Relaxed structures: Y2Si2O7

In Y2Si2O7, one Y atom in 6 was replaced by Rh or Pd. All runs used one cell of 33 atoms, in which the atoms and the lattice relaxed.

Rh substituting for Y in Y2Si2O7 (C2/m), 1 in 6, relaxed in HSE06:
{"group": "C2", "cell": {"a": 12.64, "b": 8.826, "c": 7.44, "beta": 94.93}, "sites": [["O", "2a", 0, 0.1681, 0], ["O", "4c", 0.0059, 0.8072, 0.2702], ["O", "4c", 0.0107, 0.505, 0.7101], ["O", "4c", 0.0487, 0.1717, 0.6714], ["O", "4c", 0.1103, 0.6566, 0.9889], ["O", "4c", 0.1506, 0.3237, 0.4186], ["O", "4c", 0.1612, 0.0183, 0.3958], ["O", "4c", 0.1686, 0.015, 0.9208], ["O", "4c", 0.1725, 0.317, 0.9398], ["O", "4c", 0.1794, 0.6968, 0.6752], ["O", "4c", 0.2221, 0.6669, 0.3394], ["Rh", "2b", 0, 0.3416, 0.5], ["Si", "4c", 0.0714, 0.6611, 0.7746], ["Si", "4c", 0.1014, 0.17, 0.8791], ["Si", "4c", 0.2249, 0.1725, 0.4556], ["Y", "2b", 0, 0.9681, 0.5], ["Y", "4c", 0.1609, 0.4693, 0.1772], ["Y", "4c", 0.1645, 0.8601, 0.1581]]}

Rh substituting for Y in Y2Si2O7 (C2/m), 1 in 6, relaxed in PBEsol:
{"group": "C2", "cell": {"a": 12.625, "b": 8.785, "c": 7.45, "beta": 94.78}, "sites": [["O", "2a", 0, 0.1694, 0], ["O", "4c", 0.0062, 0.8086, 0.2691], ["O", "4c", 0.0104, 0.5033, 0.7113], ["O", "4c", 0.0491, 0.1706, 0.6699], ["O", "4c", 0.11, 0.6564, 0.9913], ["O", "4c", 0.1508, 0.3259, 0.4207], ["O", "4c", 0.1609, 0.0165, 0.3969], ["O", "4c", 0.1693, 0.0134, 0.9198], ["O", "4c", 0.1734, 0.3188, 0.9385], ["O", "4c", 0.1802, 0.6986, 0.6764], ["O", "4c", 0.2215, 0.6665, 0.3372], ["Rh", "2b", 0, 0.3419, 0.5], ["Si", "4c", 0.0716, 0.661, 0.776], ["Si", "4c", 0.102, 0.1702, 0.8781], ["Si", "4c", 0.2246, 0.1723, 0.4576], ["Y", "2b", 0, 0.9669, 0.5], ["Y", "4c", 0.1608, 0.4678, 0.1773], ["Y", "4c", 0.1641, 0.861, 0.1581]]}

Rh substituting for Y in Y2Si2O7 (C2/m), 1 in 6, relaxed in r2SCAN:
{"group": "C2", "cell": {"a": 12.641, "b": 8.816, "c": 7.47, "beta": 95.1}, "sites": [["O", "2a", 0, 0.1688, 0], ["O", "4c", 0.0057, 0.8078, 0.2688], ["O", "4c", 0.0105, 0.5051, 0.7117], ["O", "4c", 0.0485, 0.1708, 0.6718], ["O", "4c", 0.1106, 0.6567, 0.9893], ["O", "4c", 0.1516, 0.3242, 0.42], ["O", "4c", 0.1616, 0.018, 0.3969], ["O", "4c", 0.1686, 0.0147, 0.9199], ["O", "4c", 0.1725, 0.3173, 0.9382], ["O", "4c", 0.1795, 0.6972, 0.6758], ["O", "4c", 0.221, 0.6666, 0.3396], ["Rh", "2b", 0, 0.3421, 0.5], ["Si", "4c", 0.0718, 0.6614, 0.7757], ["Si", "4c", 0.1011, 0.17, 0.8788], ["Si", "4c", 0.2257, 0.1723, 0.4562], ["Y", "2b", 0, 0.967, 0.5], ["Y", "4c", 0.1608, 0.468, 0.1771], ["Y", "4c", 0.1645, 0.861, 0.1584]]}

Rh substituting for Y in Y2Si2O7 (C2/m), 1 in 6, relaxed in r2SCAN+D3(BJ):
{"group": "C2", "cell": {"a": 12.6, "b": 8.778, "c": 7.465, "beta": 95.13}, "sites": [["O", "2a", 0, 0.1661, 0], ["O", "4c", 0.0057, 0.8085, 0.2678], ["O", "4c", 0.0108, 0.5049, 0.7118], ["O", "4c", 0.048, 0.1707, 0.6716], ["O", "4c", 0.1108, 0.6566, 0.9898], ["O", "4c", 0.1518, 0.3252, 0.4216], ["O", "4c", 0.1617, 0.0179, 0.3974], ["O", "4c", 0.169, 0.0137, 0.9184], ["O", "4c", 0.1721, 0.3173, 0.9379], ["O", "4c", 0.1797, 0.6985, 0.6763], ["O", "4c", 0.2205, 0.6667, 0.3393], ["Rh", "2b", 0, 0.3426, 0.5], ["Si", "4c", 0.0719, 0.6617, 0.7764], ["Si", "4c", 0.1011, 0.1693, 0.8782], ["Si", "4c", 0.2259, 0.1727, 0.4568], ["Y", "2b", 0, 0.9662, 0.5], ["Y", "4c", 0.1607, 0.4672, 0.1774], ["Y", "4c", 0.1646, 0.8618, 0.1582]]}

Pd substituting for Y in Y2Si2O7 (C2/m), 1 in 6, spin-polarized, relaxed in HSE06:
{"group": "C2", "cell": {"a": 12.576, "b": 8.903, "c": 7.48, "beta": 94.39}, "sites": [["O", "2a", 0, 0.1526, 0], ["O", "4c", 0.0056, 0.8118, 0.2671], ["O", "4c", 0.0089, 0.5122, 0.7198], ["O", "4c", 0.0542, 0.1618, 0.6742], ["O", "4c", 0.1121, 0.662, 0.99], ["O", "4c", 0.1479, 0.3226, 0.4184], ["O", "4c", 0.1627, 0.0189, 0.3954], ["O", "4c", 0.1688, 0.3144, 0.9423], ["O", "4c", 0.1744, 0.0143, 0.9263], ["O", "4c", 0.1792, 0.7006, 0.6742], ["O", "4c", 0.2217, 0.6675, 0.3406], ["Pd", "2b", 0, 0.3375, 0.5], ["Si", "4c", 0.0713, 0.6666, 0.7784], ["Si", "4c", 0.1029, 0.1639, 0.882], ["Si", "4c", 0.2248, 0.1721, 0.4566], ["Y", "2b", 0, 0.9666, 0.5], ["Y", "4c", 0.1581, 0.4722, 0.1747], ["Y", "4c", 0.167, 0.8606, 0.1596]]}

Pd substituting for Y in Y2Si2O7 (C2/m), 1 in 6, spin-polarized, relaxed in PBEsol:
{"group": "C2", "cell": {"a": 12.571, "b": 8.865, "c": 7.487, "beta": 94.23}, "sites": [["O", "2a", 0, 0.1532, 0], ["O", "4c", 0.0059, 0.8132, 0.266], ["O", "4c", 0.0086, 0.5106, 0.7215], ["O", "4c", 0.0553, 0.1607, 0.6723], ["O", "4c", 0.112, 0.6617, 0.9923], ["O", "4c", 0.1488, 0.3252, 0.4199], ["O", "4c", 0.1621, 0.0175, 0.3959], ["O", "4c", 0.1698, 0.3159, 0.9412], ["O", "4c", 0.175, 0.0126, 0.9256], ["O", "4c", 0.1797, 0.7019, 0.6747], ["O", "4c", 0.2211, 0.6669, 0.3383], ["Pd", "2b", 0, 0.3393, 0.5], ["Si", "4c", 0.0714, 0.6667, 0.7798], ["Si", "4c", 0.1036, 0.1639, 0.881], ["Si", "4c", 0.2244, 0.172, 0.4586], ["Y", "2b", 0, 0.9657, 0.5], ["Y", "4c", 0.1582, 0.4707, 0.1747], ["Y", "4c", 0.1668, 0.8614, 0.16]]}

Pd substituting for Y in Y2Si2O7 (C2/m), 1 in 6, spin-polarized, relaxed in r2SCAN:
{"group": "C2", "cell": {"a": 12.582, "b": 8.89, "c": 7.511, "beta": 94.57}, "sites": [["O", "2a", 0, 0.1517, 0], ["O", "4c", 0.0055, 0.8125, 0.2656], ["O", "4c", 0.009, 0.5122, 0.7212], ["O", "4c", 0.054, 0.1609, 0.6746], ["O", "4c", 0.1125, 0.662, 0.9903], ["O", "4c", 0.1494, 0.3236, 0.4197], ["O", "4c", 0.163, 0.019, 0.3962], ["O", "4c", 0.1686, 0.3143, 0.9412], ["O", "4c", 0.1744, 0.0137, 0.9251], ["O", "4c", 0.1791, 0.7014, 0.6745], ["O", "4c", 0.2207, 0.6672, 0.3407], ["Pd", "2b", 0, 0.3389, 0.5], ["Si", "4c", 0.0716, 0.6671, 0.7794], ["Si", "4c", 0.1026, 0.1634, 0.8816], ["Si", "4c", 0.2257, 0.1722, 0.4572], ["Y", "2b", 0, 0.9657, 0.5], ["Y", "4c", 0.1581, 0.4709, 0.1747], ["Y", "4c", 0.1672, 0.8616, 0.1599]]}

Pd substituting for Y in Y2Si2O7 (C2/m), 1 in 6, spin-polarized, relaxed in r2SCAN+D3(BJ):
{"group": "C2", "cell": {"a": 12.541, "b": 8.849, "c": 7.504, "beta": 94.61}, "sites": [["O", "2a", 0, 0.1489, 0], ["O", "4c", 0.0056, 0.813, 0.2646], ["O", "4c", 0.0095, 0.5118, 0.7211], ["O", "4c", 0.0535, 0.161, 0.6742], ["O", "4c", 0.1127, 0.6618, 0.9907], ["O", "4c", 0.1496, 0.3248, 0.4213], ["O", "4c", 0.1631, 0.0189, 0.3965], ["O", "4c", 0.1682, 0.3143, 0.941], ["O", "4c", 0.1748, 0.0126, 0.9235], ["O", "4c", 0.1793, 0.7028, 0.6748], ["O", "4c", 0.2203, 0.6673, 0.3404], ["Pd", "2b", 0, 0.3399, 0.5], ["Si", "4c", 0.0718, 0.6673, 0.7799], ["Si", "4c", 0.1024, 0.1627, 0.8809], ["Si", "4c", 0.2258, 0.1726, 0.4578], ["Y", "2b", 0, 0.9648, 0.5], ["Y", "4c", 0.158, 0.47, 0.175], ["Y", "4c", 0.1673, 0.8623, 0.1597]]}
